Crystal record: RbK4CuO2Te (P4/mmm)

RbK4CuO2Te was built from RbK4CuO2Se (P4/mmm) by replacing Se by Te.

How was it computed?
Structure relaxed by r2SCAN in our DFT code. Also run on that structure: the hybrid HSE06 (VASP). Relaxed separately: PBEsol (our DFT code).

Computing times, on virtual CPUs of a shared AMD EPYC server
Method | k-points | One run
r2SCAN (our DFT code) | 5×5×3 | 46 s on 1 CPU
PBEsol (our DFT code) | 5×5×3 | 28 s on 1 CPU
r2SCAN+D4 (our DFT code) | 5×5×3 | 25 s on 1 CPU
MGGAC (VASP) | 5×5×3 | not given
HSE06 (VASP) | 3×3×2 | not given
DD-r2SCANH (our DFT code) | 3×3×2 | 96 s on 1 CPU
One run is the wall time to compute the 9-atom cell from scratch, at fixed geometry with those k-points, plus any analysis of its bands, orbitals and charges, which differs between methods. One run of DD-r2SCANH (our DFT code) leaves out the run for its permittivity.

Spin-orbit coupling is left out of the properties listed below, though the crystal holds Te.

Where are the atoms?
The crystal is tetragonal (P4/mmm). Its primitive cell in fractional coordinates:
a, b, c = 5.384, 5.384, 9.17 Å; α, β, γ = 90°, 90°, 90°
O 0 0 0.3056
O 0 0 0.6944
K 0 0.5 0.2687
K 0 0.5 0.7313
K 0.5 0 0.2687
K 0.5 0 0.7313
Cu 0 0 0.5
Te 0.5 0.5 0
Rb 0 0 0

K has 2 O at 2.71 and 2 Te at 3.65 Å; Rb has 2 O at 2.80 and 4 Te at 3.81 Å.

What does the calculation predict?
Property | Method and value
Band gap (eV) | r2SCAN gives 1.39, HSE06 gives 2.49, PBEsol gives 1.08
Formation energy (eV/atom) | r2SCAN gives −1.223, PBEsol gives −1.080
Volume per atom (Å³) | r2SCAN gives 29.54, PBEsol gives 28.85
Mean static permittivity | r2SCAN gives 7.0
Bulk modulus (GPa) | PBEsol gives 24
Harmonic-mean electron mass (m_e) | PBEsol gives 0.600

In r2SCAN the gap is nearly direct; the valence edge is mainly O p and Cu d. MGGAC in the program VASP disagrees on the harmonic-mean electron mass, giving 1.270 m_e. The hybrid DD-r2SCANH in our DFT code disagrees on the band gap, giving 3.86 eV.

What is known of its stability?
At 0 K, r2SCAN finds no imaginary vibration at the zone centre.